Relaxed structures: NaSnN

The amount of Sb in NaSnN was varied, by putting it in place of one Sn atom in cells of 24 and 12 atoms. In each cell the atoms and the lattice relaxed.

Sb substituting for Sn in NaSnN (P63mc), 12.5% Sb, relaxed in r2SCAN (VASP) (doubtful):
{"group": "P3m1", "cell": {"a": 6.667, "c": 10.878}, "sites": [["N", "1b", "1/3", "2/3", 0.0996], ["N", "1c", "2/3", "1/3", 0.599], ["N", "3d", 0.1663, 0.3327, 0.5999], ["N", "3d", 0.3281, 0.164, 0.1003], ["Na", "1b", "1/3", "2/3", 0.7424], ["Na", "1c", "2/3", "1/3", 0.2439], ["Na", "3d", 0.1678, 0.3356, 0.2468], ["Na", "3d", 0.3341, 0.1671, 0.7429], ["Sb", "1a", 0, 0, 0.006], ["Sn", "1a", 0, 0, 0.5007], ["Sn", "3d", 0.0003, 0.5002, 0.5008], ["Sn", "3d", 0.0045, 0.5022, 0.9978]]}

Sb substituting for Sn in NaSnN (P63mc), 12.5% Sb, relaxed in PBEsol (VASP):
{"group": "P3m1", "cell": {"a": 6.651, "c": 10.962}, "sites": [["N", "1b", "1/3", "2/3", 0.0991], ["N", "1c", "2/3", "1/3", 0.5978], ["N", "3d", 0.1664, 0.3328, 0.5991], ["N", "3d", 0.3283, 0.1641, 0.1002], ["Na", "1b", "1/3", "2/3", 0.7421], ["Na", "1c", "2/3", "1/3", 0.2461], ["Na", "3d", 0.1686, 0.3372, 0.2481], ["Na", "3d", 0.3353, 0.1676, 0.742], ["Sb", "1a", 0, 0, 0.0076], ["Sn", "1a", 0, 0, 0.5004], ["Sn", "3d", 0.0007, 0.5003, 0.5002], ["Sn", "3d", 0.003, 0.5015, 0.9985]]}

Sb substituting for Sn in NaSnN (P63mc), 25% Sb, spin-polarized, relaxed in r2SCAN (VASP):
12
Lattice="0 2.8751 1.6599 0 -2.8751 1.6599 21.7957 0 0" pbc="T T T"
Sn 5.471 0 0
Sn 10.913 0 0
Sn 16.358 0 0
Sb 21.721 0 0
Na 2.678 -0.958 1.66
N 6.548 -0.958 1.66
Na 13.556 -0.958 1.66
N 17.439 -0.958 1.66
N 1.11 0.958 1.66
Na 8.113 0.958 1.66
N 11.991 0.958 1.66
Na 19.003 0.958 1.66

Sb substituting for Sn in NaSnN (P63mc), 25% Sb, spin-polarized, relaxed in PBEsol (VASP):
12
Lattice="0 2.87 1.657 0 -2.87 1.657 21.8933 0 0" pbc="T T T"
Sn 5.504 0 0
Sn 10.953 0 0
Sn 16.407 0 0
Sb 21.84 0 0
Na 2.727 -0.957 1.657
N 6.583 -0.957 1.657
Na 13.613 -0.957 1.657
N 17.494 -0.957 1.657
N 1.117 0.957 1.657
Na 8.168 0.957 1.657
N 12.034 0.957 1.657
Na 19.065 0.957 1.657
